Relaxed structures: Ga2CO

One point defect at a time was put into Ga2CO: C vacancy; O vacancy; Ga interstitial. The perfect cell has 36 atoms. Its lattice was held, and the atoms relaxed.

Ga2CO (P3m1), relaxed in PBE (VASP):
{"group": "P3m1", "cell": {"a": 3.338, "c": 5.318}, "sites": [["C", "1c", "2/3", "1/3", 0.6137], ["Ga", "1a", 0, 0, 0.5301], ["Ga", "1c", "2/3", "1/3", 0.9818], ["O", "1a", 0, 0, 0.1245]]}

A neutral C vacancy in Ga2CO (P3m1), 36-atom cell, relaxed in PBE (VASP):
{"group": "R3m", "cell": {"a": 10.013, "c": 15.954}, "sites": [["C", "3a", 0, 0, 0.2218], ["C", "3a", 0, 0, 0.5779], ["C", "18c", 0.0032, 0.3348, 0.9057], ["Ga", "3a", 0, 0, 0.0933], ["Ga", "3a", 0, 0, 0.4543], ["Ga", "3a", 0, 0, 0.804], ["Ga", "9b", 0.2066, 0.4132, 0.6122], ["Ga", "9b", 0.2157, 0.1078, 0.2615], ["Ga", "9b", 0.2217, 0.4434, 0.2718], ["Ga", "18c", 0.0018, 0.3416, 0.1172], ["O", "9b", 0.1971, 0.3942, 0.7359], ["O", "9b", 0.2073, 0.4147, 0.4], ["O", "9b", 0.2183, 0.1092, 0.4035]]}

A neutral O vacancy in Ga2CO (P3m1), 36-atom cell, relaxed in PBE (VASP):
{"group": "R3m", "cell": {"a": 10.013, "c": 15.954}, "sites": [["C", "9b", 0.1105, 0.5552, 0.7968], ["C", "9b", 0.1108, 0.2216, 0.4614], ["C", "9b", 0.1109, 0.2219, 0.7954], ["Ga", "3a", 0, 0, 0.1561], ["Ga", "3a", 0, 0, 0.492], ["Ga", "3a", 0, 0, 0.8235], ["Ga", "9b", 0.1046, 0.2092, 0.3368], ["Ga", "9b", 0.1093, 0.5547, 0.3394], ["Ga", "9b", 0.111, 0.5555, 0.6728], ["Ga", "18c", 0.001, 0.3339, 0.4904], ["O", "3a", 0, 0, 0.6257], ["O", "3a", 0, 0, 0.9595], ["O", "18c", 0.0065, 0.3365, 0.6252]]}

A neutral Ga interstitial in Ga2CO (P3m1), 36-atom cell, relaxed in PBE (VASP):
37
Lattice="5.0067 -2.8906 5.3178 0 -5.7812 -5.3178 5.0067 2.8906 -5.3178" pbc="T T T"
Ga 5 -2.685 -7.987
Ga 4.996 0.97 -6.447
O 5.006 -2.413 -6.047
Ga 4.999 -4.813 -5.591
Ga 1.576 -4.81 -5.341
Ga 8.436 -4.808 -5.336
Ga 6.73 -1.852 -5.345
Ga 3.285 -1.85 -5.341
Ga 5.058 0.934 -4.098
C 5.002 -4.815 -3.636
C 1.651 -4.855 -3.412
C 8.351 -4.852 -3.409
C 3.361 -1.894 -3.412
C 6.646 -1.897 -3.415
Ga 3.348 -5.771 -3.041
Ga 6.656 -5.77 -3.041
Ga 1.784 -2.957 -2.986
Ga 8.225 -2.958 -2.988
Ga 5.003 -2.905 -3.041
Ga 3.156 -0.097 -2.669
Ga 6.873 -0.114 -2.655
C 4.999 0.968 -2.235
O 1.942 -3.048 -0.922
O 8.085 -3.036 -0.914
O 3.328 -5.79 -0.769
O 6.683 -5.786 -0.768
O 5.009 -2.878 -0.769
O 2.924 -0.238 -0.729
O 7.094 -0.242 -0.726
Ga 5.007 -4.818 0.024
Ga 3.3 -2.012 -0.027
Ga 6.713 -2.011 -0.018
C 3.297 -1.917 1.903
C 6.709 -1.916 1.909
C 5.003 -4.816 2.187
Ga 5.005 -2.753 2.329
O 5.003 -2.593 4.404
